Crystal record: Hf4ZnSnC2 (P-6m2)

This crystal was derived from Hf4ZnSnN2 (P-6m2) by replacing N by C.

How was it computed?
The geometry is from PBEsol (420 eV cutoff) under symmetry constraints. Values from the machine-learned potential SevenNet-l3i5 follow a separate relaxation.

Computing times, on virtual CPUs of a shared AMD EPYC server
Method | k-points | One run
PBEsol | 14×14×3 | 71 s on 1 CPU
r2SCAN | 14×14×3 | 97 s on 1 CPU
HSE06 | 11×11×3 | 66 s on 8 CPUs
HSEsol | 11×11×3 | 52 s on 8 CPUs
SevenNet-l3i5 | n/a | under 1 s on 1 CPU
One run is the wall time to compute the 8-atom cell from scratch, at fixed geometry with those k-points, plus any analysis of its bands, orbitals and charges, which differs between methods.

The formation energy's elemental references include diamond-cubic C. The resistivity is only the part that phonons cause in a perfect, ordered crystal, by the Boltzmann equation with harmonic phonons and no thermal expansion. In tests, half of 74 compounds measured 1.1 to 2 times r2SCAN's value, or 1.2 to 2.1 times PBEsol's, in part from their defects. A quarter measured more, carbides often several times as much, and a few about a third less than was computed. Spin-orbit coupling is left out, and can matter with Hf: in tests with Ta, W, Re, Ir and Pt, leaving it out put the resistivity 4 to 36% low. The mean over directions is the inverse of the mean conductivity, and is near a polycrystal's value.

Where are the atoms?
The crystal is hexagonal (P-6m2). Its primitive cell in fractional coordinates:
a, b, c = 3.273, 3.273, 14.211 Å; α, β, γ = 90°, 90°, 120°
C 0.6667 0.3333 0.2453
C 0.6667 0.3333 0.7547
Zn 0 0 0
Sn 0.3333 0.6667 0.5
Hf 0 0 0.3315
Hf 0 0 0.6685
Hf 0.3333 0.6667 0.1582
Hf 0.3333 0.6667 0.8418

What does the calculation predict?
Formation energy (eV/atom): PBEsol gives −0.719, SevenNet-l3i5 gives −0.722
Volume per atom (Å³): PBEsol gives 16.48, SevenNet-l3i5 gives 17.00
Resistivity from phonons at 300 K (mean over directions), in μΩ cm: PBEsol gives 24.7
Bulk modulus (GPa): PBEsol gives 140, SevenNet-l3i5 gives 132

It has no band gap in PBEsol, and the states at the Fermi level are mainly Hf d. It has none in HSE06 or HSEsol either.

What is known of its stability?
At 0 K, PBEsol finds no imaginary vibration in a supercell of 400 atoms.